Trigonal Ga5N2Sb3 from first principles

This crystal was derived from Ga5N2P3 (R3m; itself made from GaP by substitution) by replacing P by Sb.

We optimised the atoms and lattice with plane-wave r2SCAN in VASP, keeping the symmetry. For comparison we relaxed it with the machine-learned potential PET-OMat-S.

Computing times, on virtual CPUs of a shared Intel Xeon server
Method | k-points | One run
r2SCAN (VASP) | 10×10×10 | 4 min on 8 CPUs
mTASK (VASP) | 10×10×10 | 17 min on 8 CPUs
HSE06 (VASP) | 6×6×6 | 2.5 h on 16 CPUs
PET-OMat-S | n/a | under 1 s on 1 CPU
One run is the wall time to compute the 10-atom cell from scratch, at fixed geometry with those k-points, plus any analysis of its bands, orbitals and charges, which differs between methods.

A machine-learned potential finds that this structure, once disturbed, distorts and gains at least 160 meV per atom. The density of states is a broadened average over interpolated bands, and can be 20% or more from the value at the Fermi level itself.

The crystal is trigonal (R3m). Its primitive cell in extended XYZ format, in Å:
10
Lattice="-1.9557 3.3874 0 1.9557 3.3874 0 -1.9557 -1.1291 -16.2118" pbc="T T T"
N 0 4.517 -6.04
N 0 2.258 -8.47
Sb -1.956 3.387 -2.902
Sb -1.956 3.387 -11.596
Sb -1.956 1.129 -15.364
Ga -1.956 3.387 -0.303
Ga 0 4.517 -4.131
Ga 0 2.258 -6.55
Ga -1.956 3.387 -8.901
Ga -1.956 1.129 -12.748

Formation energy (eV/atom): r2SCAN gives 0.130, PET-OMat-S gives 0.180
Volume per atom (Å³): r2SCAN gives 21.48, PET-OMat-S gives 22.04
Density of states at E_F (states/eV per atom): r2SCAN gives 0.16

It has no band gap in r2SCAN.

At 0 K, PET-OMat-S finds it unstable against strain. In r2SCAN it is unstable against its elements.